Crystal record: AlWCo6 (P4/mmm)

AlWCo6 was modelled from TaNbCo6 (P4/mmm; itself made from NbCo3 by substitution) by replacing Ta by Al, then replacing Nb by W.

How was it computed?
Structure relaxed by LDA in the program VASP. Also run on that structure: r2SCAN (VASP). Relaxed separately: the machine-learned potential PET-OMat-S.

Computing times, on virtual CPUs of a shared server
Method | k-points | One run
LDA (VASP) | 10×10×5 | 2.2 min on 4 CPUs
r2SCAN (VASP) | 10×10×5 | 6.3 min on 8 CPUs
PET-OMat-S | n/a | under 1 s on 1 CPU
One run is the wall time to compute the 8-atom cell from scratch, at fixed geometry with those k-points, plus any analysis of its bands, orbitals and charges, which differs between methods.

The density of states is a broadened average over interpolated bands, and can be 20% or more from the value at the Fermi level itself. The spins were started parallel, and another order may lie lower.

Where are the atoms?
The crystal is tetragonal, P4/mmm (No. 123), with a = 3.517 Å, c = 6.886 Å. Its sites are Co 4i (0, 1/2, 0.253), 1c (1/2, 1/2, 0), 1d (1/2, 1/2, 1/2); W 1a (0, 0, 0); Al 1b (0, 0, 1/2).

What does the calculation predict?
Property | LDA | PET-OMat-S | r2SCAN
Formation energy (eV/atom) | −0.242 | −0.145 | n/a
Spin moment per atom (μB) | 0.08 | n/a | 0.60
Volume per atom (Å³) | 10.65 | 11.41 | n/a
Bulk modulus (GPa) | n/a | 193 | n/a
Density of states at E_F (states/eV per atom) | 1.20 | n/a | 0.74

It has no band gap in LDA, and the states at the Fermi level are mainly Co d.

What is known of its stability?
At 0 K, PET-OMat-S finds no imaginary vibration in a supercell of 32 atoms.